Relaxed structures: CrSb

Hydrostatic pressure was applied to CrSb. The atoms and the lattice relaxed at each pressure.

CrSb (P63/mmc), at 2.5 GPa, spin-polarized, relaxed in LDA (VASP):
{"group": "P6_3/mmc", "cell": {"a": 3.866, "c": 5.58}, "sites": [["Cr", "2a", 0, 0, 0], ["Sb", "2d", "1/3", "2/3", 0.75]]}

CrSb (P63/mmc), at 5 GPa, spin-polarized, relaxed in LDA (VASP):
{"group": "P6_3/mmc", "cell": {"a": 3.838, "c": 5.547}, "sites": [["Cr", "2a", 0, 0, 0], ["Sb", "2d", "1/3", "2/3", 0.75]]}

CrSb (P63/mmc), at 7.5 GPa, spin-polarized, relaxed in LDA (VASP):
{"group": "P6_3/mmc", "cell": {"a": 3.814, "c": 5.519}, "sites": [["Cr", "2a", 0, 0, 0], ["Sb", "2d", "1/3", "2/3", 0.75]]}

CrSb (P63/mmc), at 10 GPa, spin-polarized, relaxed in LDA (VASP):
{"group": "P6_3/mmc", "cell": {"a": 3.791, "c": 5.492}, "sites": [["Cr", "2a", 0, 0, 0], ["Sb", "2d", "1/3", "2/3", 0.75]]}
